Relaxed structures: Al3Ni2

A uniaxial stress strained Al3Ni2 along [0001]. Positive strain is tensile. The atoms and the rest of the lattice relaxed, so that the only stress is the imposed one.

Al3Ni2 (R-3m), -1% uniaxial strain along [0001], relaxed in PBE (VASP):
{"group": "R-3m", "cell": {"a": 2.784, "c": 30.641}, "sites": [["Al", "3a", 0, 0, 0], ["Al", "6c", 0, 0, 0.4091], ["Ni", "6c", 0, 0, 0.1985]]}

Al3Ni2 (R-3m), +1% uniaxial strain along [0001], relaxed in PBE (VASP):
{"group": "R-3m", "cell": {"a": 2.765, "c": 31.26}, "sites": [["Al", "3a", 0, 0, 0], ["Al", "6c", 0, 0, 0.4092], ["Ni", "6c", 0, 0, 0.1984]]}

Al3Ni2 (R-3m), +2% uniaxial strain along [0001], relaxed in PBE (VASP):
{"group": "R-3m", "cell": {"a": 2.755, "c": 31.569}, "sites": [["Al", "3a", 0, 0, 0], ["Al", "6c", 0, 0, 0.4094], ["Ni", "6c", 0, 0, 0.1982]]}

Al3Ni2 (R-3m), +2% uniaxial strain along [0001], other dimensions held, relaxed in PBE (VASP):
{"group": "R-3m", "cell": {"a": 2.774, "c": 31.569}, "sites": [["Al", "3a", 0, 0, 0], ["Al", "6c", 0, 0, 0.4096], ["Ni", "6c", 0, 0, 0.1983]]}
